La3Ti2AlO9 (P-3m1)

This crystal was built from LaAlO3 (Pm-3m) by replacing 66.7% of the Al by Ti in an ordered pattern.

How was it computed?
The geometry is from PBE (VASP, 520 eV cutoff) under symmetry constraints. Values from the machine-learned potential SevenNet-0 follow a separate relaxation.

Computing times, on virtual CPUs of a shared server
Method | k-points | One run
PBE (VASP) | 7×7×5 | 4.3 min on 6 CPUs
SevenNet-0 | n/a | under 1 s on 1 CPU
One run is the wall time to compute the 15-atom cell from scratch, at fixed geometry with those k-points, plus any analysis of its bands, orbitals and charges, which differs between methods.

A machine-learned potential finds that this structure, once disturbed, distorts and gains at least 11 meV per atom. The density of states is a broadened average over interpolated bands, and can be 20% or more from the value at the Fermi level itself. PBE often misses the gap of magnetic compounds like this one. Bulk La3Ti2AlO9 was computed with parallel spins. At its relaxed geometry under PBE, one antiparallel start ends within 15 meV per magnetic atom, so the true order is left open.

Where are the atoms?
The crystal is trigonal (P-3m1). Its primitive cell in fractional coordinates:
a, b, c = 5.527, 5.527, 6.782 Å; α, β, γ = 90°, 90°, 60°
O 0.8292 0.3415 0.827
O 0.1667 0.6667 0.1667
O 0.5041 0.9918 0.5064
O 0.1667 0.1667 0.1667
O 0.5041 0.5041 0.5064
O 0.8292 0.8292 0.827
O 0.3415 0.8292 0.827
O 0.6667 0.1667 0.1667
O 0.9918 0.5041 0.5064
Ti 0 0 0.9999
Ti 0.3333 0.3333 0.3334
Al 0.6667 0.6667 0.6667
La 0.3333 0.3333 0.8273
La 0.6667 0.6667 0.1667
La 0 0 0.506

What does the calculation predict?
Method | Formation energy (eV/atom) | Spin moment per atom (μB) | Volume per atom (Å³) | Density of states within 0.4 eV of E_F (states/eV per atom)
PBE | −3.213 | 0.06 | 11.96 | 0.39
SevenNet-0 | −3.254 | n/a | 11.93 | n/a

It has no band gap in PBE, and the states at the Fermi level are mainly Ti d.

What is known of its stability?
At 0 K, SevenNet-0 finds it unstable, with imaginary vibration at the zone centre (down to 120i cm⁻¹).